Relaxed structures: TiP

Films of TiP with (11-20) faces were cut to different thicknesses. Each has the bulk's composition, and bare surfaces. The in-plane lattice was held at the bulk's, and all atoms relaxed.

TiP (P63/mmc), relaxed in PBEsol (Quantum ESPRESSO):
{"group": "P6_3/mmc", "cell": {"a": 3.453, "c": 11.606}, "sites": [["P", "2a", 0, 0, 0], ["P", "2d", "1/3", "2/3", 0.75], ["Ti", "4f", "1/3", "2/3", 0.1162]]}

The (11-20) surface of TiP (P63/mmc), 3.5 Å film, relaxed in PBEsol (Quantum ESPRESSO):
16
Lattice="11.606 0 0 0 5.9812 0 0 0 14.7271" pbc="T T F"
P 2.901 0.188 6.227
P 0 2.991 6.22
P 5.803 2.991 6.22
P 8.704 5.793 6.227
Ti 7.251 1.4 7.251
Ti 10.158 1.4 7.251
Ti 1.448 4.581 7.251
Ti 4.355 4.581 7.251
Ti 1.448 1.591 7.476
Ti 4.355 1.591 7.476
Ti 7.251 4.391 7.476
Ti 10.158 4.391 7.476
P 0 0 8.507
P 5.803 0 8.507
P 8.704 2.803 8.5
P 2.901 3.178 8.5

The (11-20) surface of TiP (P63/mmc), 5.2 Å film, relaxed in PBEsol (Quantum ESPRESSO):
24
Lattice="11.606 0 0 0 5.9812 0 0 0 16.4541" pbc="T T F"
P 0 2.991 6.298
P 5.803 2.991 6.298
P 2.901 0.761 6.505
P 8.704 5.22 6.505
Ti 7.17 1.083 6.726
Ti 10.239 1.083 6.726
Ti 1.367 4.899 6.726
Ti 4.436 4.899 6.726
P 0 0 8.227
P 5.803 0 8.227
Ti 1.381 1.91 8.227
Ti 4.422 1.91 8.227
P 8.704 2.124 8.227
P 2.901 3.858 8.227
Ti 7.184 4.071 8.227
Ti 10.225 4.071 8.227
Ti 7.17 1.083 9.728
Ti 10.239 1.083 9.728
Ti 1.367 4.899 9.728
Ti 4.436 4.899 9.728
P 2.901 0.761 9.949
P 8.704 5.22 9.949
P 0 2.991 10.156
P 5.803 2.991 10.156

The (11-20) surface of TiP (P63/mmc), 6.9 Å film, relaxed in PBEsol (Quantum ESPRESSO):
32
Lattice="11.606 0 0 0 5.9812 0 0 0 18.1812" pbc="T T F"
P 0 2.991 6.263
P 5.803 2.991 6.263
P 2.901 0.727 6.498
P 8.704 5.254 6.498
Ti 7.164 1.088 6.819
Ti 10.245 1.088 6.819
Ti 1.361 4.893 6.819
Ti 4.442 4.893 6.819
Ti 1.379 1.95 8.088
Ti 4.424 1.95 8.088
Ti 7.182 4.031 8.088
Ti 10.227 4.031 8.088
P 0 0 8.349
P 5.803 0 8.349
P 8.704 2.071 8.321
P 2.901 3.91 8.321
P 0 2.991 9.832
P 5.803 2.991 9.832
P 2.901 0.919 9.861
P 8.704 5.062 9.861
Ti 7.182 1.04 10.093
Ti 10.227 1.04 10.093
Ti 1.379 4.941 10.093
Ti 4.424 4.941 10.093
Ti 1.361 1.903 11.362
Ti 4.442 1.903 11.362
Ti 7.164 4.079 11.362
Ti 10.245 4.079 11.362
P 8.704 2.264 11.683
P 2.901 3.717 11.683
P 0 0 11.918
P 5.803 0 11.918

The (11-20) surface of TiP (P63/mmc), 8.6 Å film, relaxed in PBEsol (Quantum ESPRESSO):
40
Lattice="11.606 0 0 0 5.9812 0 0 0 19.9083" pbc="T T F"
P 0 2.991 6.288
P 5.803 2.991 6.288
P 2.901 0.771 6.491
P 8.704 5.211 6.491
Ti 7.202 1.095 6.765
Ti 10.207 1.095 6.765
Ti 1.399 4.887 6.765
Ti 4.404 4.887 6.765
Ti 1.373 1.939 8.136
Ti 4.43 1.939 8.136
Ti 7.176 4.043 8.136
Ti 10.233 4.043 8.136
P 0 0 8.244
P 5.803 0 8.244
P 8.704 2.087 8.313
P 2.901 3.894 8.313
P 2.901 1.008 9.954
Ti 7.144 0.996 9.954
Ti 10.265 0.996 9.954
P 0 2.991 9.954
P 5.803 2.991 9.954
Ti 1.341 4.985 9.954
Ti 4.462 4.985 9.954
P 8.704 4.973 9.954
P 8.704 2.087 11.595
P 2.901 3.894 11.595
P 0 0 11.664
P 5.803 0 11.664
Ti 1.373 1.939 11.772
Ti 4.43 1.939 11.772
Ti 7.176 4.043 11.772
Ti 10.233 4.043 11.772
Ti 7.202 1.095 13.144
Ti 10.207 1.095 13.144
Ti 1.399 4.887 13.144
Ti 4.404 4.887 13.144
P 2.901 0.771 13.417
P 8.704 5.211 13.417
P 0 2.991 13.62
P 5.803 2.991 13.62
